Computed properties of La4SiAs2Se (P2/m)

The starting structure is a calculated one from the Alexandria database (agm004854668).

Our DFT code relaxed the cell in r2SCAN, with our DFT code's soft PAW datasets, plane waves to 500 eV, Gaussian smearing of 0.1 eV. A copy was also relaxed with PBEsol (our DFT code), the machine-learned potential PET-OMat-S and the hybrid HSE06 (our DFT code).

Computing times, on virtual CPUs of a shared AMD EPYC server
Method | k-points | One run
r2SCAN (our DFT code) | 5×8×5 | 1.8 min on 1 CPU
r2SCAN (VASP) | 5×8×5 | not given
PBEsol (our DFT code) | 5×8×5 | 67 s on 1 CPU
r2SCAN+SOC (our DFT code) | 5×8×5 | 2 min on 2 CPUs
HSE06 (our DFT code) | 5×8×5 | 75 s on 8 CPUs
PET-OMat-S | n/a | under 1 s on 1 CPU
One run is the wall time to compute the 8-atom cell from scratch, at fixed geometry with those k-points, plus any analysis of its bands, orbitals and charges, which differs between methods.

HSE06 tends to make a metal's bands too wide and its moments too large, so a GGA is often nearer to measurement. The density of states is a broadened average over interpolated bands, and can be 20% or more from the value at the Fermi level itself. A review of the runs doubts the density of states, as the average over energy may be far from the value at the Fermi level itself, and can even change the other way.

The crystal is monoclinic (P2/m). Its primitive cell in POSCAR format:
La4SiAs2Se
1.0
7.5919 0 0.0017
0 4.3708 0
-2.5118 0 7.1709
Si As Se La
1 2 1 4
Direct
0 0 0
0.5 0.5 0
0.5 0 0.5
0 0.5 0.5
0.2547 0 0.7581
0.7453 0 0.2419
0.2511 0.5 0.2473
0.7489 0.5 0.7527

Formation energy (eV/atom): r2SCAN gives −1.700, PBEsol gives −1.442, PET-OMat-S gives −1.460, HSE06 gives −1.675
Bulk modulus (GPa): PBEsol gives 69, PET-OMat-S gives 62, HSE06 gives 66
Density of states within 0.4 eV of E_F (states/eV per atom): r2SCAN gives 0.26, PBEsol gives 0.33, HSE06 gives 0.18
Shear modulus (GPa): PBEsol gives 38, PET-OMat-S gives 32, HSE06 gives 41

At 0 K, PBEsol finds no imaginary vibration at the zone centre.